Relaxed structures: CdTe

A uniaxial stress strained CdTe along [0001]. Positive strain is tensile. The atoms and the rest of the lattice relaxed, so that the only stress is the imposed one.

CdTe (P63mc), relaxed in sX-LDA (VASP):
{"group": "P6_3mc", "cell": {"a": 4.573, "c": 7.494}, "sites": [["Cd", "2b", "1/3", "2/3", 0.9998], ["Te", "2b", "1/3", "2/3", 0.3745]]}

CdTe (P63mc), -1% uniaxial strain along [0001], relaxed in HSE06 (our DFT code):
{"group": "P6_3mc", "cell": {"a": 4.65, "c": 7.522}, "sites": [["Cd", "2b", "1/3", "2/3", 0.9986], ["Te", "2b", "1/3", "2/3", 0.3757]]}

CdTe (P63mc), -1% uniaxial strain along [0001], relaxed in PBEsol (VASP):
{"group": "P6_3mc", "cell": {"a": 4.599, "c": 7.446}, "sites": [["Cd", "2b", "1/3", "2/3", 0.9986], ["Te", "2b", "1/3", "2/3", 0.3757]]}

CdTe (P63mc), -1% uniaxial strain along [0001], relaxed in r2SCAN (our DFT code):
{"group": "P6_3mc", "cell": {"a": 4.646, "c": 7.519}, "sites": [["Cd", "2b", "1/3", "2/3", 0.9986], ["Te", "2b", "1/3", "2/3", 0.3757]]}

CdTe (P63mc), -1% uniaxial strain along [0001], relaxed in LDA (Quantum ESPRESSO):
{"group": "P6_3mc", "cell": {"a": 4.54, "c": 7.356}, "sites": [["Cd", "2b", "1/3", "2/3", 0.9987], ["Te", "2b", "1/3", "2/3", 0.3756]]}

CdTe (P63mc), -1% uniaxial strain along [0001], relaxed in SCAN (VASP):
{"group": "P6_3mc", "cell": {"a": 4.628, "c": 7.491}, "sites": [["Cd", "2b", "1/3", "2/3", 0.9988], ["Te", "2b", "1/3", "2/3", 0.3755]]}

CdTe (P63mc), -1% uniaxial strain along [0001], relaxed in sX-LDA (VASP):
{"group": "P6_3mc", "cell": {"a": 4.588, "c": 7.418}, "sites": [["Cd", "2b", "1/3", "2/3", 0.9984], ["Te", "2b", "1/3", "2/3", 0.3759]]}

CdTe (P63mc), -1% uniaxial strain along [0001], relaxed in optB88-vdW (CP2K):
{"group": "P6_3mc", "cell": {"a": 4.698, "c": 7.622}, "sites": [["Cd", "2b", "1/3", "2/3", 0.9989], ["Te", "2b", "1/3", "2/3", 0.3754]]}

CdTe (P63mc), -0.5% uniaxial strain along [0001], relaxed in HSE06 (our DFT code):
{"group": "P6_3mc", "cell": {"a": 4.643, "c": 7.56}, "sites": [["Cd", "2b", "1/3", "2/3", 0.9992], ["Te", "2b", "1/3", "2/3", 0.3751]]}

CdTe (P63mc), -0.5% uniaxial strain along [0001], relaxed in PBEsol (VASP):
{"group": "P6_3mc", "cell": {"a": 4.592, "c": 7.483}, "sites": [["Cd", "2b", "1/3", "2/3", 0.9993], ["Te", "2b", "1/3", "2/3", 0.375]]}

CdTe (P63mc), -0.5% uniaxial strain along [0001], relaxed in r2SCAN (our DFT code):
{"group": "P6_3mc", "cell": {"a": 4.639, "c": 7.557}, "sites": [["Cd", "2b", "1/3", "2/3", 0.9993], ["Te", "2b", "1/3", "2/3", 0.375]]}

CdTe (P63mc), -0.5% uniaxial strain along [0001], relaxed in LDA (Quantum ESPRESSO):
{"group": "P6_3mc", "cell": {"a": 4.533, "c": 7.393}, "sites": [["Cd", "2b", "1/3", "2/3", 0.9994], ["Te", "2b", "1/3", "2/3", 0.3749]]}

CdTe (P63mc), -0.5% uniaxial strain along [0001], relaxed in SCAN (VASP):
{"group": "P6_3mc", "cell": {"a": 4.621, "c": 7.528}, "sites": [["Cd", "2b", "1/3", "2/3", 0.9995], ["Te", "2b", "1/3", "2/3", 0.3748]]}

CdTe (P63mc), -0.5% uniaxial strain along [0001], relaxed in sX-LDA (VASP):
{"group": "P6_3mc", "cell": {"a": 4.581, "c": 7.456}, "sites": [["Cd", "2b", "1/3", "2/3", 0.9991], ["Te", "2b", "1/3", "2/3", 0.3752]]}

CdTe (P63mc), -0.5% uniaxial strain along [0001], relaxed in optB88-vdW (CP2K):
{"group": "P6_3mc", "cell": {"a": 4.691, "c": 7.66}, "sites": [["Cd", "2b", "1/3", "2/3", 0.9996], ["Te", "2b", "1/3", "2/3", 0.3747]]}

CdTe (P63mc), +0.5% uniaxial strain along [0001], relaxed in HSE06 (our DFT code):
{"group": "P6_3mc", "cell": {"a": 4.63, "c": 7.636}, "sites": [["Cd", "2b", "1/3", "2/3", 0.0004], ["Te", "2b", "1/3", "2/3", 0.3739]]}

CdTe (P63mc), +0.5% uniaxial strain along [0001], relaxed in PBEsol (VASP):
{"group": "P6_3mc", "cell": {"a": 4.579, "c": 7.558}, "sites": [["Cd", "2b", "1/3", "2/3", 0.0006], ["Te", "2b", "1/3", "2/3", 0.3737]]}

CdTe (P63mc), +0.5% uniaxial strain along [0001], relaxed in r2SCAN (our DFT code):
{"group": "P6_3mc", "cell": {"a": 4.625, "c": 7.633}, "sites": [["Cd", "2b", "1/3", "2/3", 0.0006], ["Te", "2b", "1/3", "2/3", 0.3737]]}

CdTe (P63mc), +0.5% uniaxial strain along [0001], relaxed in LDA (Quantum ESPRESSO):
{"group": "P6_3mc", "cell": {"a": 4.519, "c": 7.468}, "sites": [["Cd", "2b", "1/3", "2/3", 0.0008], ["Te", "2b", "1/3", "2/3", 0.3735]]}

CdTe (P63mc), +0.5% uniaxial strain along [0001], relaxed in SCAN (VASP):
{"group": "P6_3mc", "cell": {"a": 4.609, "c": 7.604}, "sites": [["Cd", "2b", "1/3", "2/3", 0.0003], ["Te", "2b", "1/3", "2/3", 0.374]]}

CdTe (P63mc), +0.5% uniaxial strain along [0001], relaxed in sX-LDA (VASP):
{"group": "P6_3mc", "cell": {"a": 4.567, "c": 7.531}, "sites": [["Cd", "2b", "1/3", "2/3", 0.0005], ["Te", "2b", "1/3", "2/3", 0.3738]]}

CdTe (P63mc), +0.5% uniaxial strain along [0001], relaxed in optB88-vdW (CP2K):
{"group": "P6_3mc", "cell": {"a": 4.677, "c": 7.737}, "sites": [["Cd", "2b", "1/3", "2/3", 0.0009], ["Te", "2b", "1/3", "2/3", 0.3734]]}

CdTe (P63mc), +1% uniaxial strain along [0001], relaxed in HSE06 (our DFT code):
{"group": "P6_3mc", "cell": {"a": 4.624, "c": 7.674}, "sites": [["Cd", "2b", "1/3", "2/3", 0.001], ["Te", "2b", "1/3", "2/3", 0.3733]]}

CdTe (P63mc), +1% uniaxial strain along [0001], relaxed in PBEsol (VASP):
{"group": "P6_3mc", "cell": {"a": 4.572, "c": 7.596}, "sites": [["Cd", "2b", "1/3", "2/3", 0.0012], ["Te", "2b", "1/3", "2/3", 0.3731]]}

CdTe (P63mc), +1% uniaxial strain along [0001], relaxed in r2SCAN (our DFT code):
{"group": "P6_3mc", "cell": {"a": 4.619, "c": 7.671}, "sites": [["Cd", "2b", "1/3", "2/3", 0.0012], ["Te", "2b", "1/3", "2/3", 0.3731]]}

CdTe (P63mc), +1% uniaxial strain along [0001], relaxed in LDA (Quantum ESPRESSO):
{"group": "P6_3mc", "cell": {"a": 4.512, "c": 7.505}, "sites": [["Cd", "2b", "1/3", "2/3", 0.0014], ["Te", "2b", "1/3", "2/3", 0.3729]]}

CdTe (P63mc), +1% uniaxial strain along [0001], relaxed in SCAN (VASP):
{"group": "P6_3mc", "cell": {"a": 4.602, "c": 7.642}, "sites": [["Cd", "2b", "1/3", "2/3", 0.0009], ["Te", "2b", "1/3", "2/3", 0.3734]]}

CdTe (P63mc), +1% uniaxial strain along [0001], relaxed in sX-LDA (VASP):
{"group": "P6_3mc", "cell": {"a": 4.56, "c": 7.568}, "sites": [["Cd", "2b", "1/3", "2/3", 0.0011], ["Te", "2b", "1/3", "2/3", 0.3732]]}

CdTe (P63mc), +1% uniaxial strain along [0001], relaxed in optB88-vdW (CP2K):
{"group": "P6_3mc", "cell": {"a": 4.67, "c": 7.776}, "sites": [["Cd", "2b", "1/3", "2/3", 0.0014], ["Te", "2b", "1/3", "2/3", 0.3729]]}

CdTe (P63mc), +1% uniaxial strain along [0001], other dimensions held, relaxed in HSE06 (our DFT code):
{"group": "P6_3mc", "cell": {"a": 4.637, "c": 7.674}, "sites": [["Cd", "2b", "1/3", "2/3", 0.0007], ["Te", "2b", "1/3", "2/3", 0.3736]]}

CdTe (P63mc), +1% uniaxial strain along [0001], other dimensions held, relaxed in PBEsol (VASP):
{"group": "P6_3mc", "cell": {"a": 4.585, "c": 7.596}, "sites": [["Cd", "2b", "1/3", "2/3", 0.0009], ["Te", "2b", "1/3", "2/3", 0.3734]]}

CdTe (P63mc), +1% uniaxial strain along [0001], other dimensions held, relaxed in r2SCAN (our DFT code):
{"group": "P6_3mc", "cell": {"a": 4.632, "c": 7.671}, "sites": [["Cd", "2b", "1/3", "2/3", 0.0009], ["Te", "2b", "1/3", "2/3", 0.3734]]}

CdTe (P63mc), +1% uniaxial strain along [0001], other dimensions held, relaxed in LDA (Quantum ESPRESSO):
{"group": "P6_3mc", "cell": {"a": 4.526, "c": 7.505}, "sites": [["Cd", "2b", "1/3", "2/3", 0.0011], ["Te", "2b", "1/3", "2/3", 0.3732]]}

CdTe (P63mc), +1% uniaxial strain along [0001], other dimensions held, relaxed in SCAN (VASP):
{"group": "P6_3mc", "cell": {"a": 4.616, "c": 7.642}, "sites": [["Cd", "2b", "1/3", "2/3", 0.0005], ["Te", "2b", "1/3", "2/3", 0.3738]]}

CdTe (P63mc), +1% uniaxial strain along [0001], other dimensions held, relaxed in sX-LDA (VASP):
{"group": "P6_3mc", "cell": {"a": 4.573, "c": 7.568}, "sites": [["Cd", "2b", "1/3", "2/3", 0.0008], ["Te", "2b", "1/3", "2/3", 0.3735]]}

CdTe (P63mc), +1% uniaxial strain along [0001], other dimensions held, relaxed in optB88-vdW (CP2K):
{"group": "P6_3mc", "cell": {"a": 4.684, "c": 7.776}, "sites": [["Cd", "2b", "1/3", "2/3", 0.0011], ["Te", "2b", "1/3", "2/3", 0.3732]]}
